Relaxed structures: MgSc2Au4Al

In MgSc2Au4Al, one Mg atom in 4 was replaced by Li, In or Sn. All runs used one cell of 32 atoms, in which the atoms and the lattice relaxed.

Li substituting for Mg in MgSc2Au4Al (R-3m), 1 in 4, relaxed in r2SCAN:
{"group": "R-3m", "cell": {"a": 9.314, "c": 22.811}, "sites": [["Al", "3b", 0, 0, 0.5], ["Al", "9d", 0, 0.5, 0.5], ["Au", "6c", 0, 0, 0.1248], ["Au", "6c", 0, 0, 0.3787], ["Au", "18h", 0.0012, 0.5006, 0.1256], ["Au", "18h", 0.0014, 0.5007, 0.6225], ["Li", "3a", 0, 0, 0], ["Mg", "9e", 0, 0.5, 0], ["Sc", "6c", 0, 0, 0.2496], ["Sc", "18h", 0.0019, 0.5009, 0.7498]]}

Li substituting for Mg in MgSc2Au4Al (R-3m), 1 in 4, relaxed in PBEsol:
{"group": "R-3m", "cell": {"a": 9.252, "c": 22.663}, "sites": [["Al", "3b", 0, 0, 0.5], ["Al", "9d", 0, 0.5, 0.5], ["Au", "6c", 0, 0, 0.1251], ["Au", "6c", 0, 0, 0.3788], ["Au", "18h", 0.0007, 0.5004, 0.1261], ["Au", "18h", 0.0026, 0.5013, 0.6225], ["Li", "3a", 0, 0, 0], ["Mg", "9e", 0, 0.5, 0], ["Sc", "6c", 0, 0, 0.2501], ["Sc", "18h", 0.0016, 0.5008, 0.7496]]}

In substituting for Mg in MgSc2Au4Al (R-3m), 1 in 4, relaxed in r2SCAN:
{"group": "R-3m", "cell": {"a": 9.362, "c": 22.836}, "sites": [["Al", "3b", 0, 0, 0.5], ["Al", "9d", 0, 0.5, 0.5], ["Au", "6c", 0, 0, 0.1287], ["Au", "6c", 0, 0, 0.3785], ["Au", "18h", 0.0053, 0.5026, 0.1257], ["Au", "18h", 0.0096, 0.5048, 0.3797], ["In", "3a", 0, 0, 0], ["Mg", "9e", 0, 0.5, 0], ["Sc", "6c", 0, 0, 0.2494], ["Sc", "18h", 0.0028, 0.5014, 0.7494]]}

In substituting for Mg in MgSc2Au4Al (R-3m), 1 in 4, relaxed in PBEsol:
{"group": "R-3m", "cell": {"a": 9.299, "c": 22.696}, "sites": [["Al", "3b", 0, 0, 0.5], ["Al", "9d", 0, 0.5, 0.5], ["Au", "6c", 0, 0, 0.129], ["Au", "6c", 0, 0, 0.3786], ["Au", "18h", 0.0043, 0.5022, 0.1261], ["Au", "18h", 0.0087, 0.5043, 0.3797], ["In", "3a", 0, 0, 0], ["Mg", "9e", 0, 0.5, 0], ["Sc", "6c", 0, 0, 0.2498], ["Sc", "18h", 0.0027, 0.5013, 0.7492]]}

Sn substituting for Mg in MgSc2Au4Al (R-3m), 1 in 4, relaxed in r2SCAN:
{"group": "R-3m", "cell": {"a": 9.361, "c": 22.892}, "sites": [["Al", "3b", 0, 0, 0.5], ["Al", "9d", 0, 0.5, 0.5], ["Au", "6c", 0, 0, 0.1307], ["Au", "6c", 0, 0, 0.3787], ["Au", "18h", 0.0078, 0.5039, 0.1262], ["Au", "18h", 0.0134, 0.5067, 0.3796], ["Mg", "9e", 0, 0.5, 0], ["Sc", "6c", 0, 0, 0.2495], ["Sc", "18h", 0.0045, 0.5023, 0.7492], ["Sn", "3a", 0, 0, 0]]}

Sn substituting for Mg in MgSc2Au4Al (R-3m), 1 in 4, relaxed in PBEsol:
{"group": "R-3m", "cell": {"a": 9.298, "c": 22.746}, "sites": [["Al", "3b", 0, 0, 0.5], ["Al", "9d", 0, 0.5, 0.5], ["Au", "6c", 0, 0, 0.1306], ["Au", "6c", 0, 0, 0.3788], ["Au", "18h", 0.0064, 0.5032, 0.1266], ["Au", "18h", 0.0118, 0.5059, 0.3796], ["Mg", "9e", 0, 0.5, 0], ["Sc", "6c", 0, 0, 0.2499], ["Sc", "18h", 0.004, 0.502, 0.749], ["Sn", "3a", 0, 0, 0]]}
